Monoclinic Tl5VO5 from first principles

The starting structure is that of Na5BiO5 (C2/m), with Bi replaced by V, and Na replaced by Tl.

VASP relaxed the atoms and the lattice in PBE+U, with PBE PAW potentials (O, V_pv, Tl_d), a 520 eV cutoff, Gaussian smearing of 0.05 eV, U = 3.25 eV on V d and 6×6×3 k-points along the computed cell's own vectors. r2SCAN was run once at that geometry, with no U, from the same starting spins. The spins are collinear and spin–orbit coupling is left out, so no moment has an orbital part. An atom's moment is the part within a sphere round it, so the atoms' moments needn't add up to the cell's.

Computing times, on virtual CPUs of a shared Intel Xeon server
Method | k-points | Work | Runs | Total CPU time
PBE+U (VASP) | 6×6×3 | 1 cell of 11 atoms, relaxed | 7 | 13 h
r2SCAN (VASP) | 6×6×3 | 1 cell of 11 atoms, fixed geometry | 1 | 45 min
A total includes any relaxation, mostly from another method's geometry, and further runs for band edges, spin states, other properties or references, whose cells and meshes can differ.

A machine-learned potential finds that the relaxed structure, once disturbed, distorts and gains about 46 meV per atom or more. The atoms moved far, or the cell changed much in shape, as it relaxed. So its bonds may not be those of the starting structure. The PBE+U formation energy is against the pure elements, each relaxed by the same method but with no U on V. It includes the fitted corrections of Wang et al. (2021) that the Materials Project uses: −0.687 eV for each O and −1.700 eV for each V. In a test on known compounds, such values lay typically 0.05 eV per atom from measured enthalpies, and over 0.18 in one case of ten. It doesn't show whether the crystal is stable against other compounds.

The crystal is monoclinic (C2/m). Its 11-atom cell in POSCAR format:
Tl5VO5
1.0
6.936 -1.9115 -0.2807
6.936 1.9115 -0.2807
-2.9717 0 8.3479
O V Tl
5 1 5
Direct
0.6443 0.6443 0.5168
0 0 0.5
0.5463 0.5463 0.7308
0.4537 0.4537 0.2692
0.3557 0.3557 0.4832
0.5 0.5 0.5
0.1418 0.1418 0.3365
0.1728 0.1728 0.7866
0.8272 0.8272 0.2134
0.8582 0.8582 0.6635
0.5 0.5 0

Spin moments in μB, in the same order of atoms:
PBE+U: 0.00 0.00 0.00 0.00 0.00 0.00 0.00 0.00 0.00 0.00 0.00
r2SCAN: 0.00 0.00 0.00 0.00 0.00 0.00 0.00 0.00 0.00 0.00 0.00

Property | Method and value
Net spin moment of the 11-atom cell | PBE+U gives 0.00 μB, r2SCAN gives 0.00 μB
Formation energy | PBE+U gives −1.293 eV/atom
Volume | PBE+U gives 19.83 Å³ per atom

In PBE+U the state given has no atom with a moment of 0.1 μB or more, and a gap at the computed k-points. Its spins started with sizes of 3 μB on V. The crystal was first relaxed from a start with parallel spins, and two other patterns of signs were then tried at that geometry. Both ended with much the same moments as the first. An order that wasn't tried may lie lower. The relaxation kept the symmetry of the atoms and their starting spins. Any distortions of under 0.02 Å were then averaged out.